In3GaAl4O12 (R3)

This crystal was derived from GaAlO3 (R3c; itself made from Al2O3 by substitution) by replacing 75% of the Ga by In in an ordered pattern. Its cell repeats the parent's along one axis only, so it is a superlattice, whose gap and energy can be far from those of a well-mixed alloy.

How was it computed?
The geometry is from PBEsol (Quantum ESPRESSO, 80 Ry cutoff) under symmetry constraints. Single-point runs followed with the hybrid HSE06@PBE (GPAW). Values from the machine-learned potential MACE-MPA-0 follow a separate relaxation.

Computing times, on virtual CPUs of a shared server
Method | k-points | One run
PBEsol (Quantum ESPRESSO) | 4×4×4 | 3.2 min on 6 CPUs
HSE06@PBE (GPAW) | 2×2×2 | not given
MACE-MPA-0 | n/a | 1.1 s on 1 CPU
One run is the wall time to compute the 20-atom cell from scratch, at fixed geometry with those k-points, plus any analysis of its bands, orbitals and charges, which differs between methods.

Where are the atoms?
data_In3GaAl4O12
_symmetry_space_group_name_H-M 'R3'
_symmetry_Int_Tables_number 146
_cell_length_a 5.081
_cell_length_b 5.081
_cell_length_c 26.668
_cell_angle_alpha 90
_cell_angle_beta 90
_cell_angle_gamma 120
loop_
_atom_site_label
_atom_site_fract_x
_atom_site_fract_y
_atom_site_fract_z
O1 0.0133 0.4005 0.2949
O2 0.0546 0.3166 0.1263
O3 0.3445 0.2762 0.2109
O4 0.01 0.641 0.0456
Al1 0 0 0.1749
Al2 0 0 0.6764
Al3 0 0 0.4239
Al4 0 0 0.9257
Ga1 0 0 0.0704
In1 0 0 0.5656
In2 0 0 0.3158
In3 0 0 0.8143

What does the calculation predict?
Band gap (eV): PBEsol gives 2.70, HSE06@PBE gives 4.38
Formation energy (eV/atom): PBEsol gives −2.357, MACE-MPA-0 gives −2.423
Volume per atom (Å³): PBEsol gives 9.94, MACE-MPA-0 gives 10.28
Bulk modulus (GPa): MACE-MPA-0 gives 179

In PBEsol the gap is direct in this ordered cell; the valence edge is mainly O p; the conduction edge is mainly In s and O s.

What is known of its stability?
At 0 K, MACE-MPA-0 finds no imaginary vibration in a supercell of 80 atoms.